Trigonal TiW3Co8 from first principles

TiW3Co8 was built from TiNb3Co8 (P3m1; itself made from NbCo2 by substitution) by replacing Nb by W.

VASP relaxed the cell in PBEsol, with PBE PAW potentials (Ti_sv, Co, W_sv), a 450 eV cutoff, Gaussian smearing of 0.1 eV. That geometry also served for r2SCAN (VASP). A copy was also relaxed with the machine-learned potential PET-OMat-S.

Computing times, on virtual CPUs of a shared Intel Xeon server
Method | k-points | One run
PBEsol (VASP) | 8×8×4 | 5.1 min on 8 CPUs
r2SCAN (VASP) | 8×8×4 | 8.3 min on 12 CPUs
PET-OMat-S | n/a | under 1 s on 1 CPU
One run is the wall time to compute the 12-atom cell from scratch, at fixed geometry with those k-points, plus any analysis of its bands, orbitals and charges, which differs between methods.

The density of states is a broadened average over interpolated bands, and can be 20% or more from the value at the Fermi level itself. The spins were started parallel, and another order may lie lower.

Property | PBEsol | PET-OMat-S | r2SCAN
Formation energy (eV/atom) | −0.106 | −0.061 | n/a
Spin moment per atom (μB) | 0.04 | n/a | 1.06
Volume per atom (Å³) | 11.60 | 12.06 | n/a
Bulk modulus (GPa) | n/a | 217 | n/a
Density of states within 0.4 eV of E_F (states/eV per atom) | 1.48 | n/a | 1.12

It has no band gap in PBEsol, and the states at the Fermi level are mainly Co d. PBEsol in the program GPAW has no result, as it didn't converge within the allowed steps.

At 0 K, PET-OMat-S finds it unstable, with imaginary vibration at the zone centre (down to 35i cm⁻¹).

data_TiW3Co8
_symmetry_space_group_name_H-M 'P3m1'
_symmetry_Int_Tables_number 156
_cell_length_a 4.618
_cell_length_b 4.618
_cell_length_c 7.538
_cell_angle_alpha 90
_cell_angle_beta 90
_cell_angle_gamma 120
loop_
_atom_site_label
_atom_site_fract_x
_atom_site_fract_y
_atom_site_fract_z
Ti1 0.3333 0.6667 0.0674
Co1 0 0 0.4997
Co2 0 0 0.0016
Co3 0.3374 0.1687 0.2497
Co4 0.1683 0.3367 0.7511
W1 0.3333 0.6667 0.4364
W2 0.6667 0.3333 0.5654
W3 0.6667 0.3333 0.9268